Nb4VRu (Cmmm)

This crystal was derived from Nb5Ru (Cmmm) by replacing 20% of the Nb by V in an ordered pattern.

Structure relaxed by r2SCAN in the program VASP. Relaxed separately: PBEsol (GPAW) and the machine-learned potential PET-OMAD-S.

Computing times, on virtual CPUs of a shared Intel Xeon server
Method | k-points | One run
r2SCAN (VASP) | 8×8×11 | not given
PBEsol (GPAW) | 8×8×11 | 2.7 min on 6 CPUs
OFR2 (VASP) | 8×8×11 | not given
PET-OMAD-S | n/a | under 1 s on 1 CPU
One run is the wall time to compute the 6-atom cell from scratch, at fixed geometry with those k-points, plus any analysis of its bands, orbitals and charges, which differs between methods.

Optical values are for the mean permittivity over polarisations, from direct transitions, broadened by 0.1 eV or more, and lack excitons, local fields and phonons. They have a k-mesh of their own (14×14×18), which can leave them a few per cent off. Free electrons have Gaussian fillings of 0.2 eV here, and an assumed damping of 0.1 eV. In tests on known metals, the reflectance of orange or red light was typically 5 points off, but up to 30 in coloured ones such as copper and gold. In tests on known crystals, the index and extinction at 193 nm were typically 0.1 off, and at times 0.6. The density of states is a broadened average over interpolated bands, and can be 20% or more from the value at the Fermi level itself.

Orthorhombic, Cmmm (No. 65), with a = 4.565 Å, b = 13.491 Å, c = 3.192 Å
V 2a (0, 0, 0)
Nb 4i (0, 0.3396, 0), 4j (0, 0.1607, 1/2)
Ru 2c (0, 1/2, 1/2)

At 0 K, PET-OMAD-S finds no imaginary vibration in a supercell of 24 atoms. Its r2SCAN energy of mixing from Nb5Ru and V5Ru in the Cmmm structure is +44 meV/atom.

Property | r2SCAN | PBEsol | PET-OMAD-S
Formation energy (eV/atom) | −0.151 | −0.126 | −0.098
Volume per atom (Å³) | 16.38 | 15.96 | 16.01
Reflectance at 589 nm (%) | 67.4 | 66.6 | n/a
Refractive index at 589 nm | 3.06 | 2.76 | n/a
Extinction coefficient at 193 nm | 2.87 | 2.67 | n/a
Bulk modulus (GPa) | n/a | n/a | 179
Density of states within 0.4 eV of E_F (states/eV per atom) | 0.83 | 0.85 | n/a

It has no band gap in r2SCAN, and the states at the Fermi level are mainly Nb d and V d.